Relaxed structures: InGaN2

The amount of O in InGaN2 was varied, by putting it in place of one N atom (next to 4 Ga) in cells of 32 and 8 atoms. In each cell the atoms and the lattice relaxed.

InGaN2 (R3m), relaxed in PBE (VASP):
{"group": "R3m", "cell": {"a": 3.393, "c": 33.493}, "sites": [["Ga", "3a", 0, 0, 0.0038], ["Ga", "3a", 0, 0, 0.7474], ["In", "3a", 0, 0, 0.2534], ["In", "3a", 0, 0, 0.4969], ["N", "3a", 0, 0, 0.0625], ["N", "3a", 0, 0, 0.319], ["N", "3a", 0, 0, 0.5615], ["N", "3a", 0, 0, 0.8054]]}

O substituting for N (next to 4 Ga) in InGaN2 (R3m), 6.25% O, relaxed in PBE (VASP):
{"group": "R3m", "cell": {"a": 6.81, "c": 33.578}, "sites": [["Ga", "3a", 0, 0, 0.4984], ["Ga", "3a", 0, 0, 0.7522], ["Ga", "9b", 0.015, 0.5075, 0.7518], ["Ga", "9b", 0.1674, 0.3347, 0.8301], ["In", "3a", 0, 0, 0.0023], ["In", "3a", 0, 0, 0.2468], ["In", "9b", 0.0004, 0.5002, 0.2467], ["In", "9b", 0.1671, 0.3341, 0.3361], ["N", "3a", 0, 0, 0.181], ["N", "3a", 0, 0, 0.6947], ["N", "3a", 0, 0, 0.9381], ["N", "9b", 0, 0.5, 0.9385], ["N", "9b", 0.0003, 0.5001, 0.4378], ["N", "9b", 0.0011, 0.5006, 0.1804], ["N", "9b", 0.1671, 0.3343, 0.0282], ["O", "3a", 0, 0, 0.4378]]}

O substituting for N (next to 4 Ga) in InGaN2 (R3m), 25% O, relaxed in PBE (VASP):
8
Lattice="-1.7307 2.9977 0 1.7307 2.9977 0 -1.7307 -0.9992 -11.1856" pbc="T T T"
N -1.731 2.998 -10.728
In -1.731 2.998 -8.479
N -1.731 0.999 -7.679
In 0 3.997 -5.511
N 0 1.998 -4.674
Ga 0 1.998 -2.749
O -1.731 2.998 -2.083
Ga -1.731 2.998 -0.044
